Relaxed structures: CoNiCu

Biaxial strain was applied to CoNiCu in the (10-10) plane. Positive strain is tensile. The atoms and the rest of the lattice relaxed, so that the only stress is the imposed one.

CoNiCu (P3m1), -1.5% biaxial strain in the (10-10) plane, spin-polarized, relaxed in LDA (VASP):
{"group": "Cm", "cell": {"a": 4.272, "b": 2.398, "c": 5.935, "beta": 90.78}, "sites": [["Co", "2a", 0.3336, 0, 0.3276], ["Cu", "2a", 0.1666, 0.5, 0.667], ["Ni", "2a", 0.4998, 0.5, 0.0054]]}

CoNiCu (P3m1), -0.75% biaxial strain in the (10-10) plane, spin-polarized, relaxed in LDA (VASP):
{"group": "Cm", "cell": {"a": 4.244, "b": 2.416, "c": 5.98, "beta": 90.39}, "sites": [["Co", "2a", 0.3335, 0, 0.3274], ["Cu", "2a", 0.1667, 0.5, 0.667], ["Ni", "2a", 0.4998, 0.5, 0.0056]]}

CoNiCu (P3m1), +0.75% biaxial strain in the (10-10) plane, spin-polarized, relaxed in LDA (VASP):
{"group": "Cm", "cell": {"a": 4.192, "b": 2.453, "c": 6.071, "beta": 90.38}, "sites": [["Co", "2a", 0.1668, 0.5, 0.3269], ["Cu", "2a", 0.3332, 0, 0.667], ["Ni", "2a", 0.5, 0.5, 0.0061]]}

CoNiCu (P3m1), +1.5% biaxial strain in the (10-10) plane, spin-polarized, relaxed in LDA (VASP):
{"group": "Cm", "cell": {"a": 4.168, "b": 2.471, "c": 6.117, "beta": 90.79}, "sites": [["Co", "2a", 0.167, 0.5, 0.3266], ["Cu", "2a", 0.3332, 0, 0.667], ["Ni", "2a", 0.4998, 0.5, 0.0063]]}

CoNiCu (P3m1), +1.5% biaxial strain in the (10-10) plane, other dimensions held, spin-polarized, relaxed in LDA (VASP):
{"group": "Cm", "cell": {"a": 4.217, "b": 2.471, "c": 6.117, "beta": 90.0}, "sites": [["Co", "2a", 0.1663, 0.5, 0.6735], ["Cu", "2a", 0.3331, 0, 0.333], ["Ni", "2a", 0.0006, 0, 0.9935]]}
